Relaxed structures: KCoO2

In KCoO2, one K atom in 8 was replaced by Ca or Sr. All runs used one cell of 32 atoms, in which the atoms and the lattice relaxed.

KCoO2 (Cmme), spin-polarized, relaxed in PBEsol (VASP):
{"group": "Cmme", "cell": {"a": 5.304, "b": 5.306, "c": 7.888}, "sites": [["Co", "4g", 0, 0.25, 0.0895], ["K", "4g", 0, 0.25, 0.659], ["O", "4a", 0.25, 0, 0], ["O", "4g", 0, 0.25, 0.3099]]}

Ca substituting for K in KCoO2 (Cmme), 1 in 8, spin-polarized, relaxed in PBEsol (VASP):
{"group": "Fmm2", "cell": {"a": 10.575, "b": 10.577, "c": 15.457}, "sites": [["Ca", "4a", 0, 0, 0.9311], ["Co", "4a", 0, 0, 0.2033], ["Co", "4a", 0, 0, 0.7], ["Co", "8b", 0.25, 0.25, 0.2053], ["Co", "8c", 0, 0.245, 0.7949], ["Co", "8d", 0.245, 0, 0.7951], ["K", "4a", 0, 0, 0.4145], ["K", "8b", 0.25, 0.25, 0.4207], ["K", "8c", 0, 0.2483, 0.5816], ["K", "8d", 0.2482, 0, 0.5818], ["O", "4a", 0, 0, 0.0873], ["O", "4a", 0, 0, 0.587], ["O", "8b", 0.25, 0.25, 0.0931], ["O", "8c", 0, 0.2217, 0.9088], ["O", "8d", 0.2217, 0, 0.9088], ["O", "16e", 0.1245, 0.1246, 0.7454], ["O", "16e", 0.1251, 0.1247, 0.2538]]}

Sr substituting for K in KCoO2 (Cmme), 1 in 8, spin-polarized, relaxed in PBEsol (VASP):
{"group": "Fmm2", "cell": {"a": 10.615, "b": 10.619, "c": 15.544}, "sites": [["Co", "4a", 0, 0, 0.2016], ["Co", "4a", 0, 0, 0.7031], ["Co", "8b", 0.25, 0.25, 0.2058], ["Co", "8c", 0, 0.2494, 0.7941], ["Co", "8d", 0.2493, 0, 0.7944], ["K", "4a", 0, 0, 0.4171], ["K", "8b", 0.25, 0.25, 0.421], ["K", "8c", 0, 0.2475, 0.582], ["K", "8d", 0.2475, 0, 0.5823], ["O", "4a", 0, 0, 0.0869], ["O", "4a", 0, 0, 0.591], ["O", "8b", 0.25, 0.25, 0.0941], ["O", "8c", 0, 0.2352, 0.9079], ["O", "8d", 0.2353, 0, 0.9081], ["O", "16e", 0.1246, 0.1243, 0.2505], ["O", "16e", 0.1247, 0.1246, 0.7491], ["Sr", "4a", 0, 0, 0.9226]]}
